Relaxed structures: CaLaPd4Ge2

Films of CaLaPd4Ge2 with (11-20) faces were cut to different thicknesses. Each has the bulk's composition, and bare surfaces. The in-plane lattice was held at the bulk's, and all atoms relaxed.

The (11-20) surface of CaLaPd4Ge2 (P-6m2), 4.3 Å film, relaxed in r2SCAN:
16
Lattice="9.7393 0 0 0 7.5661 0 0 0 15.1705" pbc="T T F"
La 4.87 1.1 6.368
Ca 0 3.8 6.359
Pd 1.409 1.035 6.615
Pd 8.33 1.035 6.615
Pd 3.47 4.053 6.569
Pd 6.269 4.053 6.569
Ge 2.415 6.333 6.936
Ge 7.324 6.333 6.936
Ge 2.415 2.55 8.234
Ge 7.324 2.55 8.234
Pd 3.47 0.27 8.601
Pd 6.269 0.27 8.601
Pd 1.409 4.818 8.556
Pd 8.33 4.818 8.556
Ca 0 0.017 8.811
La 4.87 4.883 8.803

The (11-20) surface of CaLaPd4Ge2 (P-6m2), 4.3 Å film, relaxed in PBEsol:
16
Lattice="9.5527 0 0 0 7.5188 0 0 0 15.1705" pbc="T T F"
La 4.776 1.13 6.375
Ca 0 3.761 6.353
Pd 1.393 1.04 6.617
Pd 8.16 1.04 6.617
Pd 3.395 4.007 6.564
Pd 6.158 4.007 6.564
Ge 2.374 6.292 6.902
Ge 7.179 6.292 6.902
Ge 2.374 2.533 8.269
Ge 7.179 2.533 8.269
Pd 3.395 0.247 8.606
Pd 6.158 0.247 8.606
Pd 1.393 4.8 8.554
Pd 8.16 4.8 8.554
Ca 0 0.001 8.817
La 4.776 4.89 8.795

The (11-20) surface of CaLaPd4Ge2 (P-6m2), 6.5 Å film, relaxed in r2SCAN:
24
Lattice="9.7393 0 0 0 7.5661 0 0 0 17.341" pbc="T T F"
La 4.87 1.376 6.434
Ca 0 3.701 6.381
Pd 1.888 1.221 6.648
Pd 7.851 1.221 6.648
Pd 2.882 3.871 6.642
Pd 6.857 3.871 6.642
Ge 2.267 6.327 6.633
Ge 7.473 6.327 6.633
Ca 0 0.171 8.671
Ge 2.812 2.381 8.671
Ge 6.928 2.381 8.671
La 4.87 4.872 8.671
Pd 1.437 5.175 8.671
Pd 8.302 5.175 8.671
Pd 3.332 7.403 8.671
Pd 6.408 7.403 8.671
Pd 1.888 1.221 10.693
Pd 7.851 1.221 10.693
Pd 2.882 3.871 10.699
Pd 6.857 3.871 10.699
Ge 2.267 6.327 10.708
Ge 7.473 6.327 10.708
La 4.87 1.376 10.907
Ca 0 3.701 10.96

The (11-20) surface of CaLaPd4Ge2 (P-6m2), 6.5 Å film, relaxed in PBEsol:
24
Lattice="9.5527 0 0 0 7.5188 0 0 0 17.341" pbc="T T F"
La 4.776 1.362 6.409
Ca 0 3.685 6.424
Pd 2.949 3.836 6.603
Pd 6.604 3.836 6.603
Ge 2.306 6.284 6.639
Ge 7.247 6.284 6.639
Pd 1.816 1.217 6.659
Pd 7.737 1.217 6.659
Ca 0 0.077 8.671
Ge 2.662 2.429 8.671
Ge 6.89 2.429 8.671
La 4.776 4.873 8.671
Pd 1.498 5.059 8.671
Pd 8.055 5.059 8.671
Pd 3.272 7.427 8.671
Pd 6.281 7.427 8.671
Pd 1.816 1.217 10.682
Pd 7.737 1.217 10.682
Pd 2.949 3.836 10.738
Pd 6.604 3.836 10.738
Ge 2.306 6.284 10.702
Ge 7.247 6.284 10.702
La 4.776 1.362 10.932
Ca 0 3.685 10.917

The (11-20) surface of CaLaPd4Ge2 (P-6m2), 8.7 Å film, relaxed in r2SCAN:
32
Lattice="9.7393 0 0 0 7.5661 0 0 0 19.5115" pbc="T T F"
La 4.87 1.169 6.457
Ca 0 3.801 6.539
Pd 1.872 1.255 6.551
Pd 7.867 1.255 6.551
Pd 3.088 3.837 6.565
Pd 6.651 3.837 6.565
Ge 2.46 6.333 6.565
Ge 7.279 6.333 6.565
Ca 0 0.006 8.566
Ge 2.408 2.509 8.647
Ge 7.332 2.509 8.647
La 4.87 4.994 8.593
Pd 1.719 5.051 8.686
Pd 8.02 5.051 8.686
Pd 3.059 7.554 8.726
Pd 6.68 7.554 8.726
Pd 1.719 1.268 10.825
Pd 8.02 1.268 10.825
Pd 3.059 3.771 10.785
Pd 6.68 3.771 10.785
La 4.87 1.211 10.918
Ca 0 3.789 10.945
Ge 2.408 6.292 10.864
Ge 7.332 6.292 10.864
Pd 3.088 0.054 12.947
Pd 6.651 0.054 12.947
Ge 2.46 2.55 12.946
Ge 7.279 2.55 12.946
Ca 0 0.018 12.973
Pd 1.872 5.038 12.96
Pd 7.867 5.038 12.96
La 4.87 4.952 13.055

The (11-20) surface of CaLaPd4Ge2 (P-6m2), 8.7 Å film, relaxed in PBEsol:
32
Lattice="9.5527 0 0 0 7.5188 0 0 0 19.5115" pbc="T T F"
La 4.776 1.232 6.412
Ca 0 3.736 6.522
Pd 1.851 1.223 6.59
Pd 7.701 1.223 6.59
Pd 3 3.814 6.585
Pd 6.553 3.814 6.585
Ge 2.393 6.28 6.606
Ge 7.16 6.28 6.606
Ca 0 0.023 8.566
La 4.776 4.946 8.559
Ge 2.367 2.504 8.671
Ge 7.186 2.504 8.671
Pd 1.641 5.032 8.727
Pd 7.912 5.032 8.727
Pd 3.131 7.506 8.73
Pd 6.422 7.506 8.73
Pd 1.641 1.273 10.784
Pd 7.912 1.273 10.784
Pd 3.131 3.747 10.782
Pd 6.422 3.747 10.782
Ge 2.367 6.263 10.84
Ge 7.186 6.263 10.84
Ca 0 3.782 10.946
La 4.776 1.186 10.953
Pd 3 0.054 12.927
Pd 6.553 0.054 12.927
Ge 2.393 2.521 12.906
Ge 7.16 2.521 12.906
Pd 1.851 4.983 12.921
Pd 7.701 4.983 12.921
Ca 0 7.496 12.99
La 4.776 4.991 13.099

The (11-20) surface of CaLaPd4Ge2 (P-6m2), 10.9 Å film, relaxed in r2SCAN:
40
Lattice="9.7393 0 0 0 7.5661 0 0 0 21.682" pbc="T T F"
La 4.87 1.132 6.49
Pd 1.873 1.26 6.57
Pd 7.866 1.26 6.57
Ca 0 3.733 6.586
Pd 3.29 3.87 6.627
Pd 6.45 3.87 6.627
Ge 2.468 6.336 6.622
Ge 7.272 6.336 6.622
Ca 0 0.027 8.585
Ge 2.473 2.528 8.625
Ge 7.266 2.528 8.625
Pd 1.685 5.048 8.644
Pd 8.054 5.048 8.644
La 4.87 5.019 8.75
Pd 3.039 7.549 8.764
Pd 6.701 7.549 8.764
Pd 1.725 1.253 10.841
La 4.87 1.305 10.841
Pd 8.014 1.253 10.841
Ca 0 3.724 10.841
Pd 2.89 3.779 10.841
Pd 6.849 3.779 10.841
Ge 2.236 6.281 10.841
Ge 7.503 6.281 10.841
La 4.87 5.019 12.932
Pd 3.039 7.549 12.918
Pd 6.701 7.549 12.918
Pd 1.685 5.048 13.038
Pd 8.054 5.048 13.038
Ca 0 0.027 13.097
Ge 2.473 2.528 13.057
Ge 7.266 2.528 13.057
Pd 1.873 1.26 15.112
Pd 7.866 1.26 15.112
Ca 0 3.733 15.096
Pd 3.29 3.87 15.055
Pd 6.45 3.87 15.055
Ge 2.468 6.336 15.06
Ge 7.272 6.336 15.06
La 4.87 1.132 15.192

The (11-20) surface of CaLaPd4Ge2 (P-6m2), 10.9 Å film, relaxed in PBEsol:
40
Lattice="9.5527 0 0 0 7.5188 0 0 0 21.682" pbc="T T F"
La 4.776 1.182 6.443
Pd 1.848 1.226 6.604
Pd 7.705 1.226 6.604
Ca 0 3.68 6.579
Ge 2.47 6.285 6.643
Ge 7.083 6.285 6.643
Pd 3.232 3.84 6.66
Pd 6.321 3.84 6.66
Ca 0 0.048 8.592
Ge 2.393 2.514 8.652
Ge 7.16 2.514 8.652
Pd 1.619 5.036 8.656
Pd 7.934 5.036 8.656
La 4.776 4.963 8.786
Pd 3.086 7.503 8.776
Pd 6.466 7.503 8.776
Pd 1.692 1.23 10.841
Pd 7.861 1.23 10.841
La 4.776 1.337 10.841
Ca 0 3.684 10.841
Pd 2.842 3.768 10.841
Pd 6.711 3.768 10.841
Ge 2.152 6.252 10.841
Ge 7.401 6.252 10.841
La 4.776 4.963 12.896
Pd 3.086 7.503 12.906
Pd 6.466 7.503 12.906
Ge 2.393 2.514 13.03
Ge 7.16 2.514 13.03
Pd 1.619 5.036 13.026
Pd 7.934 5.036 13.026
Ca 0 0.048 13.09
Pd 3.232 3.84 15.022
Pd 6.321 3.84 15.022
Ge 2.47 6.285 15.039
Ge 7.083 6.285 15.039
Pd 1.848 1.226 15.078
Pd 7.705 1.226 15.078
Ca 0 3.68 15.103
La 4.776 1.182 15.239
